Relaxed structures: RbKAuP

In RbKAuP, one P atom in 8 (4-fold site) was replaced by C, Si or Sn. All runs used one cell of 32 atoms, in which the atoms and the lattice relaxed.

RbKAuP (Amm2), relaxed in HSE06:
{"group": "Amm2", "cell": {"a": 6.402, "b": 10.109, "c": 7.501}, "sites": [["Au", "4c", 0.2517, 0, 0.3569], ["K", "4e", 0.5, 0.1722, 0.7077], ["P", "2a", 0, 0, 0.5938], ["P", "2b", 0.5, 0, 0.1165], ["Rb", "4d", 0, 0.1716, 0.9976]]}

RbKAuP (Amm2), relaxed in HISS:
{"group": "Amm2", "cell": {"a": 6.352, "b": 10.092, "c": 7.494}, "sites": [["Au", "4c", 0.2513, 0, 0.3565], ["K", "4e", 0.5, 0.1716, 0.708], ["P", "2a", 0, 0, 0.5942], ["P", "2b", 0.5, 0, 0.1162], ["Rb", "4d", 0, 0.1711, 0.9977]]}

C substituting for P (4-fold site) in RbKAuP (Amm2), 1 in 8, spin-polarized, relaxed in HSE06:
{"group": "Amm2", "cell": {"a": 10.034, "b": 13.014, "c": 14.764}, "sites": [["Au", "4d", 0, 0.1148, 0.0798], ["Au", "4d", 0, 0.1237, 0.5709], ["Au", "4e", 0.5, 0.1221, 0.823], ["Au", "4e", 0.5, 0.1249, 0.3184], ["C", "2a", 0, 0, 0.1762], ["K", "4c", 0.1698, 0, 0.392], ["K", "4c", 0.1707, 0, 0.8983], ["K", "4c", 0.317, 0, 0.145], ["K", "4c", 0.327, 0, 0.6446], ["P", "2a", 0, 0, 0.692], ["P", "2b", 0.5, 0, 0.4378], ["P", "2b", 0.5, 0, 0.945], ["P", "4d", 0, 0.2439, 0.9593], ["P", "4e", 0.5, 0.246, 0.7032], ["Rb", "8f", 0.1707, 0.2461, 0.7517], ["Rb", "8f", 0.3283, 0.2495, 0.501]]}

C substituting for P (4-fold site) in RbKAuP (Amm2), 1 in 8, spin-polarized, relaxed in PBEsol:
{"group": "Amm2", "cell": {"a": 9.887, "b": 12.557, "c": 14.759}, "sites": [["Au", "4d", 0, 0.1179, 0.0758], ["Au", "4d", 0, 0.1223, 0.5732], ["Au", "4e", 0.5, 0.1236, 0.8224], ["Au", "4e", 0.5, 0.1237, 0.3201], ["C", "2a", 0, 0, 0.1709], ["K", "4c", 0.1704, 0, 0.3955], ["K", "4c", 0.1712, 0, 0.8982], ["K", "4c", 0.3188, 0, 0.1458], ["K", "4c", 0.3269, 0, 0.6468], ["P", "2a", 0, 0, 0.6976], ["P", "2b", 0.5, 0, 0.443], ["P", "2b", 0.5, 0, 0.9456], ["P", "4d", 0, 0.2498, 0.4551], ["P", "4e", 0.5, 0.2486, 0.7009], ["Rb", "8f", 0.1704, 0.2498, 0.7506], ["Rb", "8f", 0.328, 0.2498, 0.5008]]}

C substituting for P (4-fold site) in RbKAuP (Amm2), 1 in 8, spin-polarized, relaxed in r2SCAN:
{"group": "Amm2", "cell": {"a": 9.965, "b": 12.771, "c": 14.823}, "sites": [["Au", "4d", 0, 0.1161, 0.0779], ["Au", "4d", 0, 0.1229, 0.5718], ["Au", "4e", 0.5, 0.1228, 0.8224], ["Au", "4e", 0.5, 0.124, 0.3191], ["C", "2a", 0, 0, 0.1753], ["K", "4c", 0.1689, 0, 0.3944], ["K", "4c", 0.1699, 0, 0.8987], ["K", "4c", 0.3179, 0, 0.1464], ["K", "4c", 0.3278, 0, 0.6465], ["P", "2a", 0, 0, 0.695], ["P", "2b", 0.5, 0, 0.441], ["P", "2b", 0.5, 0, 0.9454], ["P", "4d", 0, 0.2468, 0.9567], ["P", "4e", 0.5, 0.2475, 0.7017], ["Rb", "8f", 0.1699, 0.2486, 0.7504], ["Rb", "8f", 0.3289, 0.2496, 0.5001]]}

C substituting for P (4-fold site) in RbKAuP (Amm2), 1 in 8, spin-polarized, relaxed in HISS:
{"group": "Amm2", "cell": {"a": 10.011, "b": 12.893, "c": 14.751}, "sites": [["Au", "4d", 0, 0.115, 0.0805], ["Au", "4d", 0, 0.1245, 0.5709], ["Au", "4e", 0.5, 0.1227, 0.8229], ["Au", "4e", 0.5, 0.1247, 0.3188], ["C", "2a", 0, 0, 0.1781], ["K", "4c", 0.1688, 0, 0.3915], ["K", "4c", 0.1699, 0, 0.8982], ["K", "4c", 0.3172, 0, 0.145], ["K", "4c", 0.3276, 0, 0.6444], ["P", "2a", 0, 0, 0.6917], ["P", "2b", 0.5, 0, 0.4386], ["P", "2b", 0.5, 0, 0.9447], ["P", "4d", 0, 0.2431, 0.9589], ["P", "4e", 0.5, 0.2467, 0.7028], ["Rb", "8f", 0.1701, 0.2464, 0.7516], ["Rb", "8f", 0.329, 0.2495, 0.5008]]}

Si substituting for P (4-fold site) in RbKAuP (Amm2), 1 in 8, spin-polarized, relaxed in HSE06:
{"group": "Amm2", "cell": {"a": 10.14, "b": 13.065, "c": 14.935}, "sites": [["Au", "4d", 0, 0.1171, 0.5785], ["Au", "4d", 0, 0.1362, 0.062], ["Au", "4e", 0.5, 0.1225, 0.3225], ["Au", "4e", 0.5, 0.1256, 0.8216], ["K", "4c", 0.171, 0, 0.3978], ["K", "4c", 0.1734, 0, 0.8997], ["K", "4c", 0.3255, 0, 0.6489], ["K", "4c", 0.3335, 0, 0.144], ["P", "2a", 0, 0, 0.7029], ["P", "2b", 0.5, 0, 0.4428], ["P", "2b", 0.5, 0, 0.9391], ["P", "4d", 0, 0.2288, 0.4519], ["P", "4e", 0.5, 0.2477, 0.2051], ["Rb", "8f", 0.1713, 0.2497, 0.2516], ["Rb", "8f", 0.3278, 0.2472, 0.5011], ["Si", "2a", 0, 0, 0.1706]]}

Si substituting for P (4-fold site) in RbKAuP (Amm2), 1 in 8, spin-polarized, relaxed in PBEsol:
{"group": "Amm2", "cell": {"a": 9.989, "b": 12.657, "c": 14.859}, "sites": [["Au", "4d", 0, 0.1181, 0.5768], ["Au", "4d", 0, 0.1362, 0.0645], ["Au", "4e", 0.5, 0.1231, 0.3224], ["Au", "4e", 0.5, 0.1254, 0.8219], ["K", "4c", 0.1716, 0, 0.3975], ["K", "4c", 0.1723, 0, 0.9008], ["K", "4c", 0.3263, 0, 0.6493], ["K", "4c", 0.3331, 0, 0.1454], ["P", "2a", 0, 0, 0.7027], ["P", "2b", 0.5, 0, 0.4446], ["P", "2b", 0.5, 0, 0.942], ["P", "4d", 0, 0.2311, 0.4488], ["P", "4e", 0.5, 0.2485, 0.2025], ["Rb", "8f", 0.1714, 0.2497, 0.7508], ["Rb", "8f", 0.3276, 0.2479, 0.5006], ["Si", "2a", 0, 0, 0.1757]]}

Si substituting for P (4-fold site) in RbKAuP (Amm2), 1 in 8, spin-polarized, relaxed in r2SCAN:
{"group": "Amm2", "cell": {"a": 10.071, "b": 12.886, "c": 14.936}, "sites": [["Au", "4d", 0, 0.1176, 0.5773], ["Au", "4d", 0, 0.1358, 0.0635], ["Au", "4e", 0.5, 0.1229, 0.3222], ["Au", "4e", 0.5, 0.125, 0.8217], ["K", "4c", 0.1706, 0, 0.3982], ["K", "4c", 0.1718, 0, 0.9013], ["K", "4c", 0.3269, 0, 0.6496], ["K", "4c", 0.3343, 0, 0.1461], ["P", "2a", 0, 0, 0.7027], ["P", "2b", 0.5, 0, 0.4436], ["P", "2b", 0.5, 0, 0.9412], ["P", "4d", 0, 0.2303, 0.4502], ["P", "4e", 0.5, 0.2486, 0.2037], ["Rb", "8f", 0.1708, 0.2495, 0.7505], ["Rb", "8f", 0.3283, 0.2479, 0.5], ["Si", "2a", 0, 0, 0.1734]]}

Si substituting for P (4-fold site) in RbKAuP (Amm2), 1 in 8, spin-polarized, relaxed in HISS:
{"group": "Amm2", "cell": {"a": 10.12, "b": 12.927, "c": 14.946}, "sites": [["Au", "4d", 0, 0.1187, 0.5771], ["Au", "4d", 0, 0.135, 0.0643], ["Au", "4e", 0.5, 0.1231, 0.3224], ["Au", "4e", 0.5, 0.1254, 0.8218], ["K", "4c", 0.1707, 0, 0.3981], ["K", "4c", 0.1722, 0, 0.8991], ["K", "4c", 0.3267, 0, 0.6482], ["K", "4c", 0.3335, 0, 0.1441], ["P", "2a", 0, 0, 0.7004], ["P", "2b", 0.5, 0, 0.4423], ["P", "2b", 0.5, 0, 0.9397], ["P", "4d", 0, 0.2327, 0.4515], ["P", "4e", 0.5, 0.2483, 0.2046], ["Rb", "8f", 0.1709, 0.2494, 0.7516], ["Rb", "8f", 0.3286, 0.2476, 0.501], ["Si", "2a", 0, 0, 0.1753]]}

Sn substituting for P (4-fold site) in RbKAuP (Amm2), 1 in 8, spin-polarized, relaxed in HSE06:
{"group": "Amm2", "cell": {"a": 10.217, "b": 13.481, "c": 14.772}, "sites": [["Au", "4d", 0, 0.111, 0.5832], ["Au", "4d", 0, 0.1518, 0.0474], ["Au", "4e", 0.5, 0.12, 0.3259], ["Au", "4e", 0.5, 0.1281, 0.8205], ["K", "4c", 0.1741, 0, 0.3984], ["K", "4c", 0.175, 0, 0.9032], ["K", "4c", 0.3232, 0, 0.6518], ["K", "4c", 0.3414, 0, 0.1445], ["P", "2a", 0, 0, 0.7106], ["P", "2b", 0.5, 0, 0.4466], ["P", "2b", 0.5, 0, 0.9335], ["P", "4d", 0, 0.2094, 0.4492], ["P", "4e", 0.5, 0.2425, 0.2085], ["Rb", "8f", 0.1716, 0.2496, 0.7516], ["Rb", "8f", 0.3271, 0.2449, 0.5011], ["Sn", "2a", 0, 0, 0.1632]]}

Sn substituting for P (4-fold site) in RbKAuP (Amm2), 1 in 8, spin-polarized, relaxed in PBEsol:
{"group": "Amm2", "cell": {"a": 10.072, "b": 13.117, "c": 14.643}, "sites": [["Au", "4d", 0, 0.1117, 0.5818], ["Au", "4d", 0, 0.1534, 0.0495], ["Au", "4e", 0.5, 0.1205, 0.3259], ["Au", "4e", 0.5, 0.1277, 0.8211], ["K", "4c", 0.1734, 0, 0.9056], ["K", "4c", 0.1755, 0, 0.3975], ["K", "4c", 0.3238, 0, 0.6525], ["K", "4c", 0.3412, 0, 0.1465], ["P", "2a", 0, 0, 0.711], ["P", "2b", 0.5, 0, 0.4484], ["P", "2b", 0.5, 0, 0.9368], ["P", "4d", 0, 0.2092, 0.4455], ["P", "4e", 0.5, 0.2435, 0.2063], ["Rb", "8f", 0.1713, 0.2494, 0.7502], ["Rb", "8f", 0.3263, 0.2462, 0.5006], ["Sn", "2a", 0, 0, 0.1666]]}

Sn substituting for P (4-fold site) in RbKAuP (Amm2), 1 in 8, spin-polarized, relaxed in r2SCAN:
{"group": "Amm2", "cell": {"a": 10.146, "b": 13.32, "c": 14.747}, "sites": [["Au", "4d", 0, 0.1114, 0.5819], ["Au", "4d", 0, 0.1512, 0.0485], ["Au", "4e", 0.5, 0.1203, 0.3259], ["Au", "4e", 0.5, 0.1276, 0.8206], ["K", "4c", 0.1732, 0, 0.9055], ["K", "4c", 0.1744, 0, 0.3987], ["K", "4c", 0.3249, 0, 0.6529], ["K", "4c", 0.3422, 0, 0.147], ["P", "2a", 0, 0, 0.7106], ["P", "2b", 0.5, 0, 0.4477], ["P", "2b", 0.5, 0, 0.9356], ["P", "4d", 0, 0.2105, 0.4475], ["P", "4e", 0.5, 0.243, 0.2071], ["Rb", "8f", 0.1708, 0.2485, 0.75], ["Rb", "8f", 0.3275, 0.2464, 0.4998], ["Sn", "2a", 0, 0, 0.1664]]}

Sn substituting for P (4-fold site) in RbKAuP (Amm2), 1 in 8, spin-polarized, relaxed in HISS:
{"group": "Amm2", "cell": {"a": 10.195, "b": 13.348, "c": 14.777}, "sites": [["Au", "4d", 0, 0.1121, 0.582], ["Au", "4d", 0, 0.1511, 0.0497], ["Au", "4e", 0.5, 0.1204, 0.3259], ["Au", "4e", 0.5, 0.128, 0.8207], ["K", "4c", 0.1738, 0, 0.9028], ["K", "4c", 0.1738, 0, 0.3986], ["K", "4c", 0.3244, 0, 0.6512], ["K", "4c", 0.3415, 0, 0.1445], ["P", "2a", 0, 0, 0.7087], ["P", "2b", 0.5, 0, 0.4463], ["P", "2b", 0.5, 0, 0.9342], ["P", "4d", 0, 0.212, 0.4487], ["P", "4e", 0.5, 0.243, 0.208], ["Rb", "8f", 0.1711, 0.2488, 0.7515], ["Rb", "8f", 0.3278, 0.2454, 0.501], ["Sn", "2a", 0, 0, 0.1667]]}
